Relaxed structures: AgMnO2

Biaxial strain was applied to AgMnO2 in the (001) plane. Positive strain is tensile. Indices refer to the conventional cell of the ordered crystal (Cmcm). The atoms and the rest of the lattice relaxed, so that the only stress is the imposed one.

AgMnO2 (Cmcm), +1% biaxial strain in the (001) plane, spin-polarized, relaxed in PBEsol (VASP):
{"group": "Cmcm", "cell": {"a": 2.917, "b": 5.521, "c": 12.295}, "sites": [["Ag", "4c", 0, 0.3673, 0.25], ["Mn", "4a", 0, 0, 0], ["O", "8f", 0, 0.3569, 0.0814]]}

AgMnO2 (Cmcm), +2% biaxial strain in the (001) plane, spin-polarized, relaxed in PBEsol (VASP):
{"group": "Cmcm", "cell": {"a": 2.946, "b": 5.576, "c": 12.226}, "sites": [["Ag", "4c", 0, 0.3669, 0.25], ["Mn", "4a", 0, 0, 0], ["O", "8f", 0, 0.3574, 0.0809]]}

AgMnO2 (Cmcm), +3% biaxial strain in the (001) plane, spin-polarized, relaxed in PBEsol (VASP):
{"group": "Cmcm", "cell": {"a": 2.975, "b": 5.63, "c": 12.159}, "sites": [["Ag", "4c", 0, 0.3667, 0.25], ["Mn", "4a", 0, 0, 0], ["O", "8f", 0, 0.3579, 0.0803]]}

AgMnO2 (Cmcm), +3% biaxial strain in the (001) plane, other dimensions held, spin-polarized, relaxed in PBEsol (VASP):
{"group": "Cmcm", "cell": {"a": 2.975, "b": 5.63, "c": 12.367}, "sites": [["Ag", "4c", 0, 0.3701, 0.25], ["Mn", "4a", 0, 0, 0], ["O", "8f", 0, 0.3614, 0.0808]]}
